Relaxed structures: In2GaAlO6

In In2GaAlO6, a fraction x of the Al atoms was replaced by Sc. Every composition used one cell of 20 atoms with 2 of these sites, and the atoms and the lattice relaxed.

In4Ga2ScAlO12 (P1), relaxed in PBEsol (VASP) (doubtful: it relaxed to a cell whose proportions differ from the given one's by over 8%):
20
Lattice="-0.0147 -6.3984 0.0017 -6.1433 1.5852 0.2207 1.5982 3.2045 -6.1946" pbc="T T T"
O -2.394 -1.575 -5.369
O -2.373 1.528 -5.444
In -0.245 -3.159 -5.019
In -0.338 0.033 -5.039
O 1.017 1.599 -4.953
O 0.909 -1.539 -4.562
In -3.257 0 -3.955
In -3.221 3.169 -4.022
O -1.22 -3.33 -3.224
O -1.234 0.117 -3.195
O -3.409 -1.647 -2.508
O -3.333 1.623 -2.473
Al -1.388 -4.807 -1.92
Sc -1.315 -1.599 -1.81
O -5.613 -3.24 -1.264
O -5.439 -0.006 -1.22
Ga -4.606 -1.662 -1.044
Ga -4.53 1.612 -1.012
O -1.786 -3.334 -0.85
O -1.825 0.128 -0.838

In2GaScO6 (P1), relaxed in r2SCAN (VASP):
20
Lattice="-0.0001 -6.5468 0 -6.4688 1.6367 0.0471 1.4988 3.2734 -6.1213" pbc="T T T"
O -2.926 -1.636 -5.495
O -2.926 1.637 -5.495
In -0.156 -3.274 -4.924
In -0.156 -0.001 -4.924
O 0.98 -1.638 -4.558
O 0.98 1.636 -4.558
In -3.465 0 -4.131
In -3.465 3.274 -4.131
O -1.437 -3.273 -3.35
O -1.437 0 -3.35
O -3.631 -1.637 -2.582
O -3.631 1.637 -2.582
Sc -1.498 -4.91 -1.923
Sc -1.498 -1.637 -1.923
O -5.874 -3.273 -1.431
O -5.874 0.001 -1.431
Ga -4.914 -1.636 -1.191
Ga -4.914 1.638 -1.191
O -1.93 -3.274 -0.786
O -1.93 0 -0.786

In2GaScO6 (P1), relaxed in PBEsol (VASP) (doubtful: it relaxed to a cell whose proportions differ from the given one's by over 8%):
20
Lattice="0.0005 -6.4916 0.0001 -6.1735 1.6234 0.2246 1.5969 3.2457 -6.2785" pbc="T T T"
O -2.389 -1.622 -5.441
O -2.389 1.624 -5.441
In -0.295 -3.246 -5.088
In -0.295 0 -5.088
O 0.966 -1.623 -4.914
O 0.966 1.623 -4.914
In -3.272 0 -4.052
In -3.272 3.246 -4.052
O -1.227 -3.246 -3.274
O -1.227 0 -3.274
O -3.438 -1.623 -2.587
O -3.438 1.623 -2.587
Sc -1.314 -4.869 -1.877
Sc -1.314 -1.623 -1.877
O -5.447 -3.245 -1.201
O -5.448 0.001 -1.201
Ga -4.486 -1.622 -1.008
Ga -4.487 1.624 -1.008
O -1.977 -3.246 -0.828
O -1.977 0 -0.828
